Relaxed structures: Sc2In3AlN6

In Sc2In3AlN6, every Sc atom was replaced by Ga or Y. Each began in the structure of Sc2In3AlN6, and the atoms and the lattice relaxed within its symmetry.

Sc2In3AlN6 (Amm2), unstable to distortion according to a learned potential, relaxed in r2SCAN (VASP):
{"group": "Amm2", "cell": {"a": 4.546, "b": 4.566, "c": 13.488}, "sites": [["Al", "2a", 0, 0, 0.3322], ["In", "2a", 0, 0, 0.6673], ["In", "2b", 0.5, 0, 0.4979], ["In", "2b", 0.5, 0, 0.8348], ["N", "2a", 0, 0, 0.1787], ["N", "2a", 0, 0, 0.4833], ["N", "2a", 0, 0, 0.8353], ["N", "2b", 0.5, 0, 0.0063], ["N", "2b", 0.5, 0, 0.3319], ["N", "2b", 0.5, 0, 0.6658], ["Sc", "2a", 0, 0, 0.9957], ["Sc", "2b", 0.5, 0, 0.1706]]}

Y2In3AlN6 (Amm2), unstable to distortion according to a learned potential, relaxed in PBEsol (VASP):
{"group": "Amm2", "cell": {"a": 4.716, "b": 4.71, "c": 13.671}, "sites": [["Al", "2a", 0, 0, 0.6672], ["In", "2a", 0, 0, 0.3318], ["In", "2b", 0.5, 0, 0.165], ["In", "2b", 0.5, 0, 0.5016], ["N", "2a", 0, 0, 0.1719], ["N", "2a", 0, 0, 0.5191], ["N", "2a", 0, 0, 0.8166], ["N", "2b", 0.5, 0, 0.335], ["N", "2b", 0.5, 0, 0.6611], ["N", "2b", 0.5, 0, 0.9983], ["Y", "2a", 0, 0, 0.0057], ["Y", "2b", 0.5, 0, 0.8268]]}

Ga2In3AlN6 (Amm2), held on the lattice of Sc2In3AlN6, relaxed in r2SCAN (VASP):
{"group": "Amm2", "cell": {"a": 4.546, "b": 4.566, "c": 13.488}, "sites": [["Al", "2a", 0, 0, 0.3316], ["Ga", "2a", 0, 0, 0.9944], ["Ga", "2b", 0.5, 0, 0.1684], ["In", "2a", 0, 0, 0.6647], ["In", "2b", 0.5, 0, 0.4983], ["In", "2b", 0.5, 0, 0.8328], ["N", "2a", 0, 0, 0.1784], ["N", "2a", 0, 0, 0.4846], ["N", "2a", 0, 0, 0.844], ["N", "2b", 0.5, 0, 0.0129], ["N", "2b", 0.5, 0, 0.324], ["N", "2b", 0.5, 0, 0.6659]]}

Ga2In3AlN6 (Amm2), held on the lattice of Sc2In3AlN6, relaxed in PBEsol (VASP):
{"group": "Amm2", "cell": {"a": 4.528, "b": 4.552, "c": 13.429}, "sites": [["Al", "2a", 0, 0, 0.3315], ["Ga", "2a", 0, 0, 0.9961], ["Ga", "2b", 0.5, 0, 0.1681], ["In", "2a", 0, 0, 0.6646], ["In", "2b", 0.5, 0, 0.4981], ["In", "2b", 0.5, 0, 0.8333], ["N", "2a", 0, 0, 0.1766], ["N", "2a", 0, 0, 0.4849], ["N", "2a", 0, 0, 0.8442], ["N", "2b", 0.5, 0, 0.013], ["N", "2b", 0.5, 0, 0.3236], ["N", "2b", 0.5, 0, 0.666]]}
